Relaxed structures: TiMo3S6Te2

Biaxial strain was applied to TiMo3S6Te2 in the (0001) plane. Positive strain is tensile. The atoms and the rest of the lattice relaxed, so that the only stress is the imposed one.

TiMo3S6Te2 (P3m1), relaxed in rev-vdW-DF2 (VASP):
{"group": "P3m1", "cell": {"a": 3.297, "c": 25.084}, "sites": [["Mo", "1b", "1/3", "2/3", 0.8702], ["Mo", "1c", "2/3", "1/3", 0.136], ["Mo", "1c", "2/3", "1/3", 0.6336], ["S", "1b", "1/3", "2/3", 0.1952], ["S", "1b", "1/3", "2/3", 0.6925], ["S", "1c", "2/3", "1/3", 0.3124], ["S", "1c", "2/3", "1/3", 0.4329], ["S", "1c", "2/3", "1/3", 0.8092], ["S", "1c", "2/3", "1/3", 0.9311], ["Te", "1b", "1/3", "2/3", 0.0587], ["Te", "1b", "1/3", "2/3", 0.556], ["Ti", "1b", "1/3", "2/3", 0.3722]]}

TiMo3S6Te2 (P3m1), relaxed in BEEF-vdW (VASP):
{"group": "P3m1", "cell": {"a": 3.326, "c": 26.575}, "sites": [["Mo", "1b", "1/3", "2/3", 0.8706], ["Mo", "1c", "2/3", "1/3", 0.1343], ["Mo", "1c", "2/3", "1/3", 0.632], ["S", "1b", "1/3", "2/3", 0.1902], ["S", "1b", "1/3", "2/3", 0.6876], ["S", "1c", "2/3", "1/3", 0.3178], ["S", "1c", "2/3", "1/3", 0.4316], ["S", "1c", "2/3", "1/3", 0.8132], ["S", "1c", "2/3", "1/3", 0.928], ["Te", "1b", "1/3", "2/3", 0.0615], ["Te", "1b", "1/3", "2/3", 0.5589], ["Ti", "1b", "1/3", "2/3", 0.3742]]}

TiMo3S6Te2 (P3m1), -1.6% biaxial strain in the (0001) plane, relaxed in r2SCAN+D3(BJ) (VASP):
{"group": "P3m1", "cell": {"a": 3.244, "c": 25.358}, "sites": [["Mo", "1b", "1/3", "2/3", 0.87], ["Mo", "1c", "2/3", "1/3", 0.1354], ["Mo", "1c", "2/3", "1/3", 0.6343], ["S", "1b", "1/3", "2/3", 0.1943], ["S", "1b", "1/3", "2/3", 0.6929], ["S", "1c", "2/3", "1/3", 0.3126], ["S", "1c", "2/3", "1/3", 0.432], ["S", "1c", "2/3", "1/3", 0.8097], ["S", "1c", "2/3", "1/3", 0.9304], ["Te", "1b", "1/3", "2/3", 0.0589], ["Te", "1b", "1/3", "2/3", 0.5576], ["Ti", "1b", "1/3", "2/3", 0.3718]]}

TiMo3S6Te2 (P3m1), -1.6% biaxial strain in the (0001) plane, relaxed in rev-vdW-DF2 (VASP):
{"group": "P3m1", "cell": {"a": 3.244, "c": 25.278}, "sites": [["Mo", "1b", "1/3", "2/3", 0.8701], ["Mo", "1c", "2/3", "1/3", 0.1358], ["Mo", "1c", "2/3", "1/3", 0.6339], ["S", "1b", "1/3", "2/3", 0.1953], ["S", "1b", "1/3", "2/3", 0.6932], ["S", "1c", "2/3", "1/3", 0.3123], ["S", "1c", "2/3", "1/3", 0.4331], ["S", "1c", "2/3", "1/3", 0.8089], ["S", "1c", "2/3", "1/3", 0.9311], ["Te", "1b", "1/3", "2/3", 0.0582], ["Te", "1b", "1/3", "2/3", 0.556], ["Ti", "1b", "1/3", "2/3", 0.3722]]}

TiMo3S6Te2 (P3m1), -1.6% biaxial strain in the (0001) plane, relaxed in BEEF-vdW (VASP):
{"group": "P3m1", "cell": {"a": 3.273, "c": 26.756}, "sites": [["Mo", "1b", "1/3", "2/3", 0.8707], ["Mo", "1c", "2/3", "1/3", 0.1343], ["Mo", "1c", "2/3", "1/3", 0.632], ["S", "1b", "1/3", "2/3", 0.1905], ["S", "1b", "1/3", "2/3", 0.688], ["S", "1c", "2/3", "1/3", 0.3177], ["S", "1c", "2/3", "1/3", 0.4317], ["S", "1c", "2/3", "1/3", 0.8131], ["S", "1c", "2/3", "1/3", 0.9282], ["Te", "1b", "1/3", "2/3", 0.0611], ["Te", "1b", "1/3", "2/3", 0.5586], ["Ti", "1b", "1/3", "2/3", 0.3742]]}

TiMo3S6Te2 (P3m1), -0.8% biaxial strain in the (0001) plane, relaxed in r2SCAN+D3(BJ) (VASP):
{"group": "P3m1", "cell": {"a": 3.27, "c": 25.272}, "sites": [["Mo", "1b", "1/3", "2/3", 0.8701], ["Mo", "1c", "2/3", "1/3", 0.1355], ["Mo", "1c", "2/3", "1/3", 0.6342], ["S", "1b", "1/3", "2/3", 0.1942], ["S", "1b", "1/3", "2/3", 0.6926], ["S", "1c", "2/3", "1/3", 0.3126], ["S", "1c", "2/3", "1/3", 0.4319], ["S", "1c", "2/3", "1/3", 0.8099], ["S", "1c", "2/3", "1/3", 0.9303], ["Te", "1b", "1/3", "2/3", 0.0592], ["Te", "1b", "1/3", "2/3", 0.5576], ["Ti", "1b", "1/3", "2/3", 0.3718]]}

TiMo3S6Te2 (P3m1), -0.8% biaxial strain in the (0001) plane, relaxed in rev-vdW-DF2 (VASP):
{"group": "P3m1", "cell": {"a": 3.271, "c": 25.182}, "sites": [["Mo", "1b", "1/3", "2/3", 0.8701], ["Mo", "1c", "2/3", "1/3", 0.1359], ["Mo", "1c", "2/3", "1/3", 0.6338], ["S", "1b", "1/3", "2/3", 0.1952], ["S", "1b", "1/3", "2/3", 0.6929], ["S", "1c", "2/3", "1/3", 0.3124], ["S", "1c", "2/3", "1/3", 0.433], ["S", "1c", "2/3", "1/3", 0.809], ["S", "1c", "2/3", "1/3", 0.9311], ["Te", "1b", "1/3", "2/3", 0.0584], ["Te", "1b", "1/3", "2/3", 0.556], ["Ti", "1b", "1/3", "2/3", 0.3722]]}

TiMo3S6Te2 (P3m1), -0.8% biaxial strain in the (0001) plane, relaxed in BEEF-vdW (VASP):
{"group": "P3m1", "cell": {"a": 3.299, "c": 26.666}, "sites": [["Mo", "1b", "1/3", "2/3", 0.8708], ["Mo", "1c", "2/3", "1/3", 0.1342], ["Mo", "1c", "2/3", "1/3", 0.632], ["S", "1b", "1/3", "2/3", 0.1903], ["S", "1b", "1/3", "2/3", 0.6878], ["S", "1c", "2/3", "1/3", 0.3177], ["S", "1c", "2/3", "1/3", 0.4315], ["S", "1c", "2/3", "1/3", 0.8133], ["S", "1c", "2/3", "1/3", 0.9283], ["Te", "1b", "1/3", "2/3", 0.0613], ["Te", "1b", "1/3", "2/3", 0.5588], ["Ti", "1b", "1/3", "2/3", 0.3741]]}

TiMo3S6Te2 (P3m1), +0.8% biaxial strain in the (0001) plane, relaxed in r2SCAN+D3(BJ) (VASP):
{"group": "P3m1", "cell": {"a": 3.323, "c": 25.092}, "sites": [["Mo", "1b", "1/3", "2/3", 0.8702], ["Mo", "1c", "2/3", "1/3", 0.1357], ["Mo", "1c", "2/3", "1/3", 0.634], ["S", "1b", "1/3", "2/3", 0.194], ["S", "1b", "1/3", "2/3", 0.692], ["S", "1c", "2/3", "1/3", 0.3127], ["S", "1c", "2/3", "1/3", 0.4319], ["S", "1c", "2/3", "1/3", 0.8101], ["S", "1c", "2/3", "1/3", 0.9302], ["Te", "1b", "1/3", "2/3", 0.0597], ["Te", "1b", "1/3", "2/3", 0.5577], ["Ti", "1b", "1/3", "2/3", 0.3718]]}

TiMo3S6Te2 (P3m1), +0.8% biaxial strain in the (0001) plane, relaxed in rev-vdW-DF2 (VASP):
{"group": "P3m1", "cell": {"a": 3.323, "c": 24.988}, "sites": [["Mo", "1b", "1/3", "2/3", 0.8703], ["Mo", "1c", "2/3", "1/3", 0.1361], ["Mo", "1c", "2/3", "1/3", 0.6335], ["S", "1b", "1/3", "2/3", 0.1951], ["S", "1b", "1/3", "2/3", 0.6923], ["S", "1c", "2/3", "1/3", 0.3124], ["S", "1c", "2/3", "1/3", 0.4328], ["S", "1c", "2/3", "1/3", 0.8094], ["S", "1c", "2/3", "1/3", 0.9311], ["Te", "1b", "1/3", "2/3", 0.0589], ["Te", "1b", "1/3", "2/3", 0.556], ["Ti", "1b", "1/3", "2/3", 0.3721]]}

TiMo3S6Te2 (P3m1), +0.8% biaxial strain in the (0001) plane, relaxed in BEEF-vdW (VASP):
{"group": "P3m1", "cell": {"a": 3.353, "c": 26.491}, "sites": [["Mo", "1b", "1/3", "2/3", 0.8709], ["Mo", "1c", "2/3", "1/3", 0.1343], ["Mo", "1c", "2/3", "1/3", 0.6318], ["S", "1b", "1/3", "2/3", 0.19], ["S", "1b", "1/3", "2/3", 0.6873], ["S", "1c", "2/3", "1/3", 0.3178], ["S", "1c", "2/3", "1/3", 0.4314], ["S", "1c", "2/3", "1/3", 0.8136], ["S", "1c", "2/3", "1/3", 0.9281], ["Te", "1b", "1/3", "2/3", 0.0617], ["Te", "1b", "1/3", "2/3", 0.5589], ["Ti", "1b", "1/3", "2/3", 0.3741]]}

TiMo3S6Te2 (P3m1), +1.6% biaxial strain in the (0001) plane, relaxed in r2SCAN+D3(BJ) (VASP):
{"group": "P3m1", "cell": {"a": 3.35, "c": 25.0}, "sites": [["Mo", "1b", "1/3", "2/3", 0.8703], ["Mo", "1c", "2/3", "1/3", 0.1357], ["Mo", "1c", "2/3", "1/3", 0.634], ["S", "1b", "1/3", "2/3", 0.1938], ["S", "1b", "1/3", "2/3", 0.6918], ["S", "1c", "2/3", "1/3", 0.3127], ["S", "1c", "2/3", "1/3", 0.4317], ["S", "1c", "2/3", "1/3", 0.8104], ["S", "1c", "2/3", "1/3", 0.9303], ["Te", "1b", "1/3", "2/3", 0.0598], ["Te", "1b", "1/3", "2/3", 0.5578], ["Ti", "1b", "1/3", "2/3", 0.3717]]}

TiMo3S6Te2 (P3m1), +1.6% biaxial strain in the (0001) plane, relaxed in rev-vdW-DF2 (VASP):
{"group": "P3m1", "cell": {"a": 3.35, "c": 24.893}, "sites": [["Mo", "1b", "1/3", "2/3", 0.8703], ["Mo", "1c", "2/3", "1/3", 0.1362], ["Mo", "1c", "2/3", "1/3", 0.6334], ["S", "1b", "1/3", "2/3", 0.195], ["S", "1b", "1/3", "2/3", 0.6919], ["S", "1c", "2/3", "1/3", 0.3125], ["S", "1c", "2/3", "1/3", 0.4328], ["S", "1c", "2/3", "1/3", 0.8096], ["S", "1c", "2/3", "1/3", 0.931], ["Te", "1b", "1/3", "2/3", 0.0592], ["Te", "1b", "1/3", "2/3", 0.556], ["Ti", "1b", "1/3", "2/3", 0.3721]]}

TiMo3S6Te2 (P3m1), +1.6% biaxial strain in the (0001) plane, other dimensions held, relaxed in r2SCAN+D3(BJ) (VASP):
{"group": "P3m1", "cell": {"a": 3.35, "c": 25.183}, "sites": [["Mo", "1b", "1/3", "2/3", 0.8703], ["Mo", "1c", "2/3", "1/3", 0.1357], ["Mo", "1c", "2/3", "1/3", 0.6338], ["S", "1b", "1/3", "2/3", 0.1935], ["S", "1b", "1/3", "2/3", 0.6914], ["S", "1c", "2/3", "1/3", 0.3131], ["S", "1c", "2/3", "1/3", 0.4314], ["S", "1c", "2/3", "1/3", 0.8107], ["S", "1c", "2/3", "1/3", 0.9298], ["Te", "1b", "1/3", "2/3", 0.0604], ["Te", "1b", "1/3", "2/3", 0.5582], ["Ti", "1b", "1/3", "2/3", 0.3718]]}

TiMo3S6Te2 (P3m1), +1.6% biaxial strain in the (0001) plane, other dimensions held, relaxed in rev-vdW-DF2 (VASP):
{"group": "P3m1", "cell": {"a": 3.35, "c": 25.083}, "sites": [["Mo", "1b", "1/3", "2/3", 0.8703], ["Mo", "1c", "2/3", "1/3", 0.1361], ["Mo", "1c", "2/3", "1/3", 0.6334], ["S", "1b", "1/3", "2/3", 0.1945], ["S", "1b", "1/3", "2/3", 0.6915], ["S", "1c", "2/3", "1/3", 0.3129], ["S", "1c", "2/3", "1/3", 0.4325], ["S", "1c", "2/3", "1/3", 0.8099], ["S", "1c", "2/3", "1/3", 0.9305], ["Te", "1b", "1/3", "2/3", 0.0596], ["Te", "1b", "1/3", "2/3", 0.5565], ["Ti", "1b", "1/3", "2/3", 0.3722]]}
